Crystal record: K2PtSi2 (P-3m1)

This crystal was built from Cs2PtC2 (P-3m1) by replacing Cs by Rb, then replacing C by Si, then replacing Rb by K.

Method
r2SCAN: meta-GGA DFT (VASP), gave the structure
HSE06: hybrid DFT (Quantum ESPRESSO), at the r2SCAN geometry
PET-MAD-S 1.6: machine-learned potential, relaxed for itself
WC: plane-wave DFT with the Wu-Cohen GGA (GPAW), relaxed for itself

Computing times, on virtual CPUs of a shared server
Method | k-points | One run
r2SCAN (VASP) | 5×5×4 | not given
r2SCAN (GPAW) | 5×5×4 | 98 s on 2 CPUs
WC (GPAW) | 5×5×4 | 47 s on 2 CPUs
TPSS (Quantum ESPRESSO) | 5×5×4 | not given
HSE06 (Quantum ESPRESSO) | 3×3×2 | not given
PET-MAD-S 1.6 | n/a | under 1 s on 1 CPU
One run is the wall time to compute the 5-atom cell from scratch, at fixed geometry with those k-points, plus any analysis of its bands, orbitals and charges, which differs between methods.

The HSE06 k-mesh misses a band edge, which was reached by a step of 0.23 eV along the r2SCAN bands. Spin-orbit coupling is left out of the properties listed below, though the crystal holds Pt.

Structure
data_K2PtSi2
_symmetry_space_group_name_H-M 'P-3m1'
_symmetry_Int_Tables_number 164
_cell_length_a 5.706
_cell_length_b 5.706
_cell_length_c 6.608
_cell_angle_alpha 90
_cell_angle_beta 90
_cell_angle_gamma 120
loop_
_atom_site_label
_atom_site_fract_x
_atom_site_fract_y
_atom_site_fract_z
Si1 0 0 0.3419
K1 0.3333 0.6667 0.2174
Pt1 0 0 0

Properties
Property | r2SCAN | HSE06 | PET-MAD-S 1.6 | WC
Band gap (eV) | 0.00 | 0.15 | n/a | 0.00
Formation energy (eV/atom) | −0.065 | n/a | −0.068 | 0.055
Volume per atom (Å³) | 37.26 | n/a | 37.70 | 36.69

It has no band gap in r2SCAN.

Stability
At 0 K, PET-MAD-S 1.6 finds it unstable against strain.